Crystal record: Ti3Ta3Al2 (R32)

Ti3Ta3Al2 was modelled from Ti3W3Al2 (R32; itself made from Nb3Mo3Al2 by substitution) by replacing W by Ta.

PBEsol: plane-wave DFT, gave the structure
PET-OMat-S: machine-learned potential, relaxed for itself
r2SCAN: meta-GGA DFT, relaxed for itself

Computing times, on virtual CPUs of a shared Intel Xeon (Granite Rapids) server
Method | k-points | One run
PBEsol | 7×7×7 | 79 s on 1 CPU
r2SCAN | 7×7×7 | 46 s on 1 CPU
PET-OMat-S | n/a | under 1 s on 1 CPU
One run is the wall time to compute the 8-atom cell from scratch, at fixed geometry with those k-points, plus any analysis of its bands, orbitals and charges, which differs between methods.

The density of states is a broadened average over interpolated bands, and can be 20% or more from the value at the Fermi level itself.

The crystal is trigonal (R32). Its primitive cell in POSCAR format:
Ti3Ta3Al2
1.0
3.6016 2.0794 2.9502
-3.6016 2.0794 2.9502
0 -4.1588 2.9502
Al Ti Ta
2 3 3
Direct
0.7484 0.7484 0.7484
0.2516 0.2516 0.2516
0.2438 0.7562 0.5
0.7562 0.5 0.2438
0.5 0.2438 0.7562
0.2447 0.7553 0
0.7553 0 0.2447
0 0.2447 0.7553

At 0 K, PBEsol finds no imaginary vibration in a supercell of 64 atoms.

Formation energy (eV/atom): PBEsol gives −0.175, PET-OMat-S gives −0.179, r2SCAN gives −0.195
Volume per atom (Å³): PBEsol gives 16.57, PET-OMat-S gives 17.13, r2SCAN gives 16.94
Bulk modulus (GPa): PBEsol gives 150, PET-OMat-S gives 139, r2SCAN gives 147
Density of states at E_F (states/eV per atom): PBEsol gives 1.39, r2SCAN gives 1.33
Shear modulus (GPa): PBEsol gives 54, PET-OMat-S gives 45, r2SCAN gives 53
Debye temperature from elasticity (K): PBEsol gives 317, PET-OMat-S gives 290, r2SCAN gives 314

It has no band gap in PBEsol, and the states at the Fermi level are mainly Ti d and Ta d. The force field EAM disagrees on the volume per atom, giving 18.42 Å³.